Relaxed structures: LiZnP

In LiZnP, one Li atom in 16 was replaced by Mg or Pb. All runs used one cell of 48 atoms, in which the atoms and the lattice relaxed.

Mg substituting for Li in LiZnP (F-43m), 1 in 16, relaxed in PBEsol (GPAW):
{"group": "I-43m", "cell": {"a": 11.414}, "sites": [["Li", "6b", 0, 0, 0.5], ["Li", "24g", 0.0005, 0.2507, 0.7493], ["Mg", "2a", 0, 0, 0], ["P", "8c", 0.1264, 0.1264, 0.1264], ["P", "24g", 0.1245, 0.3749, 0.3749], ["Zn", "8c", 0.2475, 0.2475, 0.7525], ["Zn", "12d", 0, 0.25, 0.5], ["Zn", "12e", 0, 0, 0.2555]]}

Pb substituting for Li in LiZnP (F-43m), 1 in 16, relaxed in PBEsol (GPAW):
{"group": "I-43m", "cell": {"a": 11.518}, "sites": [["Li", "6b", 0, 0, 0.5], ["Li", "24g", 0.0001, 0.2515, 0.7485], ["P", "8c", 0.1358, 0.1358, 0.1358], ["P", "24g", 0.1242, 0.3755, 0.3755], ["Pb", "2a", 0, 0, 0], ["Zn", "8c", 0.2436, 0.2436, 0.7564], ["Zn", "12d", 0, 0.25, 0.5], ["Zn", "12e", 0, 0, 0.2612]]}
